Relaxed structures: MgS

Hydrostatic pressure was applied to MgS. The atoms and the lattice relaxed at each pressure.

MgS (Fm-3m), relaxed in revTPSS (VASP):
{"group": "Fm-3m", "cell": {"a": 5.212}, "sites": [["Mg", "4a", 0, 0, 0], ["S", "4b", 0, 0, 0.5]]}

MgS (Fm-3m), at 5 GPa, relaxed in revTPSS (VASP):
{"group": "Fm-3m", "cell": {"a": 5.113}, "sites": [["Mg", "4a", 0, 0, 0], ["S", "4b", 0, 0, 0.5]]}

MgS (Fm-3m), at 5 GPa, relaxed in PBE (CP2K):
{"group": "Fm-3m", "cell": {"a": 5.165}, "sites": [["Mg", "4a", 0, 0, 0], ["S", "4b", 0, 0, 0.5]]}

MgS (Fm-3m), at 10 GPa, relaxed in revTPSS (VASP):
{"group": "Fm-3m", "cell": {"a": 5.033}, "sites": [["Mg", "4a", 0, 0, 0], ["S", "4b", 0, 0, 0.5]]}

MgS (Fm-3m), at 10 GPa, relaxed in PBE (CP2K):
{"group": "Fm-3m", "cell": {"a": 5.08}, "sites": [["Mg", "4a", 0, 0, 0], ["S", "4b", 0, 0, 0.5]]}

MgS (Fm-3m), at 15 GPa, relaxed in PBE (Quantum ESPRESSO):
{"group": "Fm-3m", "cell": {"a": 4.974}, "sites": [["Mg", "4a", 0, 0, 0], ["S", "4b", 0, 0, 0.5]]}

MgS (Fm-3m), at 15 GPa, relaxed in revTPSS (VASP):
{"group": "Fm-3m", "cell": {"a": 4.966}, "sites": [["Mg", "4a", 0, 0, 0], ["S", "4b", 0, 0, 0.5]]}
